Relaxed structures: SrCaCd4Bi4

Biaxial strain was applied to SrCaCd4Bi4 in the (001) plane. Positive strain is tensile. Indices refer to the conventional cell of the ordered crystal (P2/m). On the hexagonal axes of the simpler crystal in which Ca and Sr aren't told apart, (001) is of the type {10-10}. The atoms and the rest of the lattice relaxed, so that the only stress is the imposed one.

SrCaCd4Bi4 (P2/m), relaxed in PBEsol (VASP):
{"group": "P2/m", "cell": {"a": 7.718, "b": 4.806, "c": 8.276, "beta": 90.19}, "sites": [["Bi", "2m", 0.2293, 0, 0.3429], ["Bi", "2n", 0.245, 0.5, 0.8292], ["Ca", "1f", 0, 0.5, 0.5], ["Cd", "2m", 0.3826, 0, 0.67], ["Cd", "2n", 0.3624, 0.5, 0.1701], ["Sr", "1a", 0, 0, 0]]}

SrCaCd4Bi4 (P2/m), -3% biaxial strain in the (001) plane, relaxed in PBEsol (VASP):
{"group": "P2/m", "cell": {"a": 7.486, "b": 4.661, "c": 8.494, "beta": 90.49}, "sites": [["Bi", "2m", 0.2253, 0, 0.3352], ["Bi", "2n", 0.2397, 0.5, 0.8237], ["Ca", "1f", 0, 0.5, 0.5], ["Cd", "2m", 0.3777, 0, 0.6572], ["Cd", "2n", 0.3625, 0.5, 0.1594], ["Sr", "1a", 0, 0, 0]]}

SrCaCd4Bi4 (P2/m), -1.5% biaxial strain in the (001) plane, relaxed in PBEsol (VASP):
{"group": "P2/m", "cell": {"a": 7.602, "b": 4.733, "c": 8.379, "beta": 90.51}, "sites": [["Bi", "2m", 0.2274, 0, 0.3399], ["Bi", "2n", 0.2422, 0.5, 0.8275], ["Ca", "1f", 0, 0.5, 0.5], ["Cd", "2m", 0.38, 0, 0.665], ["Cd", "2n", 0.3625, 0.5, 0.1659], ["Sr", "1a", 0, 0, 0]]}

SrCaCd4Bi4 (P2/m), +1.5% biaxial strain in the (001) plane, relaxed in PBEsol (VASP):
{"group": "P2/m", "cell": {"a": 7.834, "b": 4.877, "c": 8.173, "beta": 90.17}, "sites": [["Bi", "2m", 0.2313, 0, 0.6541], ["Bi", "2n", 0.2473, 0.5, 0.1694], ["Ca", "1f", 0, 0.5, 0.5], ["Cd", "2m", 0.3852, 0, 0.325], ["Cd", "2n", 0.3628, 0.5, 0.8259], ["Sr", "1a", 0, 0, 0]]}

SrCaCd4Bi4 (P2/m), +3% biaxial strain in the (001) plane, relaxed in PBEsol (VASP):
{"group": "P2/m", "cell": {"a": 7.95, "b": 4.949, "c": 8.071, "beta": 90.59}, "sites": [["Bi", "2m", 0.233, 0, 0.6514], ["Bi", "2n", 0.2499, 0.5, 0.1685], ["Ca", "1f", 0, 0.5, 0.5], ["Cd", "2m", 0.3881, 0, 0.3205], ["Cd", "2n", 0.3628, 0.5, 0.8223], ["Sr", "1a", 0, 0, 0]]}

SrCaCd4Bi4 (P2/m), +3% biaxial strain in the (001) plane, other dimensions held, relaxed in PBEsol (VASP):
{"group": "P2/m", "cell": {"a": 7.949, "b": 4.949, "c": 8.276, "beta": 90.22}, "sites": [["Bi", "2m", 0.235, 0, 0.346], ["Bi", "2n", 0.2505, 0.5, 0.8313], ["Ca", "1f", 0, 0.5, 0.5], ["Cd", "2m", 0.384, 0, 0.676], ["Cd", "2n", 0.362, 0.5, 0.175], ["Sr", "1a", 0, 0, 0]]}
